Relaxed structures: MgCd2O3

In MgCd2O3, one Cd atom in 12 was replaced by Zn or Ag. All runs used one cell of 36 atoms, in which the atoms and the lattice relaxed.

MgCd2O3 (Cmc21), relaxed in PBEsol:
{"group": "Cmc2_1", "cell": {"a": 10.512, "b": 6.061, "c": 5.464}, "sites": [["Cd", "8b", 0.163, 0.3278, 0.5094], ["Mg", "4a", 0, 0.1616, 0.0007], ["O", "4a", 0, 0.1379, 0.6406], ["O", "8b", 0.1542, 0.3219, 0.1033]]}

Zn substituting for Cd in MgCd2O3 (Cmc21), 1 in 12, relaxed in PBEsol:
36
Lattice="-0.0024 -6.0172 -5.453 -5.2155 3.0062 -5.4526 5.2189 3.0109 -5.4533" pbc="T T T"
O 0.003 0.83 -15.594
Mg -0.042 0.956 -13.628
O 0 -0.844 -12.829
Cd -3.536 -1.018 -10.904
Mg 0.003 -0.981 -10.86
Cd -1.716 1.958 -10.91
Cd 1.704 1.964 -10.856
Mg -0.001 5.046 -10.914
Cd 3.479 -1.051 -10.828
O -1.635 -1.926 -10.332
O 1.59 -1.926 -10.161
O -0.011 0.841 -10.135
Zn 1.694 -1.971 -8.159
Mg 0.038 0.946 -8.17
Cd -1.679 -1.959 -8.115
Cd -3.503 1.031 -8.115
Cd 3.526 1.004 -8.139
Cd 1.699 4.048 -8.15
Cd -1.724 4.059 -8.126
O 1.6 -3.911 -7.683
O 3.458 -1.157 -7.688
O -1.619 -4.078 -7.59
O -3.632 -1.09 -7.611
O -1.58 1.932 -7.607
O 1.632 1.942 -7.589
O 0.149 -0.914 -7.469
Mg 0.038 -0.985 -5.483
Cd -1.69 1.98 -5.398
Cd 1.712 2.012 -5.374
O -1.588 -1.933 -4.906
O 1.618 -1.941 -4.852
O -3.606 1.071 -4.901
O 3.614 1.058 -4.891
O 0.012 0.82 -4.698
Mg 0.012 1.011 -2.733
O 0 -0.809 -1.968

Ag substituting for Cd in MgCd2O3 (Cmc21), 1 in 12, spin-polarized, relaxed in PBEsol:
36
Lattice="0.0451 -6.1543 -5.3543 -5.3013 3.1022 -5.3387 5.2357 3.012 -5.3256" pbc="T T T"
Mg -0.007 0.946 -13.34
O 0.061 -0.875 -12.576
Cd -1.76 1.99 -10.756
Mg -0.037 5.108 -10.7
Cd -3.531 -1.076 -10.623
Mg -0.007 -1.005 -10.606
Cd 1.696 2.02 -10.632
Cd 3.501 -1.139 -10.389
O -1.632 -1.99 -10.106
O -5.247 -2.244 -9.983
O 1.549 -2.057 -9.974
O -0.04 0.864 -9.992
Cd -3.558 1.066 -8.007
Mg -0.004 1.057 -8.039
Cd -1.648 4.112 -7.991
Cd -1.692 -2.06 -7.874
Cd 3.492 0.98 -7.923
Cd 1.739 4.129 -7.914
Ag 1.395 -2.229 -7.75
O 3.65 -1.155 -7.61
O 1.762 -4.287 -7.546
O -3.608 -1.062 -7.535
O -1.647 1.99 -7.503
O 1.618 2.003 -7.449
O -1.547 -4.169 -7.333
O -0.013 -0.739 -7.293
Mg -0.023 -0.959 -5.32
Cd -1.727 2.052 -5.292
Cd 1.709 2 -5.217
O 1.599 -2.015 -4.915
O 3.631 1.019 -4.87
O -1.645 -1.965 -4.849
O -3.652 1.129 -4.806
O -0.048 0.86 -4.588
Mg -0.014 0.985 -2.626
O 0.032 -0.874 -1.998
